Computed properties of CrAl3Ga (R-3m)

This crystal was derived from CrGa4 (Im-3m) by replacing 75% of the Ga by Al in an ordered pattern.

How was it computed?
r2SCAN: meta-GGA DFT (our DFT code), gave the structure
PBEsol: plane-wave DFT (our DFT code), relaxed for itself
SevenNet-0: machine-learned potential, relaxed for itself
HSE06: hybrid DFT (our DFT code), relaxed for itself

Computing times, on virtual CPUs of a shared AMD EPYC server
Method | k-points | One run
r2SCAN (our DFT code) | 9×9×9 | 38 s on 1 CPU
r2SCAN (GPAW) | 9×9×9 | not given
PBEsol (our DFT code) | 9×9×9 | 26 s on 1 CPU
SCAN (GPAW) | 9×9×9 | not given
HSE06 (our DFT code) | 9×9×9 | 29 s on 6 CPUs
SevenNet-0 | n/a | under 1 s on 1 CPU
PBEsol+DMFT (w2dynamics) | 10×10×10 | not given
One run is the wall time to compute the 5-atom cell from scratch, at fixed geometry with those k-points, plus any analysis of its bands, orbitals and charges, which differs between methods. DMFT's k-points and times are for primitive cells, which can have fewer atoms, and one run covers its bands and all the iterations of its loop.

The properties listed below are for a state with no moment on Cr.

Where are the atoms?
The crystal is trigonal (R-3m). Its primitive cell in extended XYZ format, in Å:
5
Lattice="-2.8212 2.8212 2.8392 2.8031 -2.8031 2.8031 2.8392 2.8212 -2.8212" pbc="T T T"
Cr 0 0 0
Al 1.411 1.42 1.411
Al -1.411 1.411 1.42
Al 1.42 1.411 -1.411
Ga 1.402 -1.402 1.402

What does the calculation predict?
Property | Method and value
Formation energy (eV/atom) | r2SCAN gives 0.004, PBEsol gives −0.037, SevenNet-0 gives −0.126, HSE06 gives 0.106
Volume per atom (Å³) | r2SCAN gives 17.96, PBEsol gives 17.77, SevenNet-0 gives 17.83, HSE06 gives 17.74
Bulk modulus (GPa) | PBEsol gives 95, SevenNet-0 gives 112, HSE06 gives 100
Shear modulus (GPa) | PBEsol gives 71, SevenNet-0 gives 49, HSE06 gives 75
Debye temperature from elasticity (K) | PBEsol gives 544, SevenNet-0 gives 461, HSE06 gives 559

It has no band gap in r2SCAN. Dynamical mean-field theory (PBEsol+DMFT in w2dynamics; U = 4.5 eV and J = 0.7 eV on Cr d) describes the paramagnet at 600 K. Such results depend on U and J. The paramagnet is a Fermi liquid. It has a mass enhancement of 1.2 and no large unscreened d moment.

What is known of its stability?
At 0 K, r2SCAN finds no imaginary vibration at the zone centre.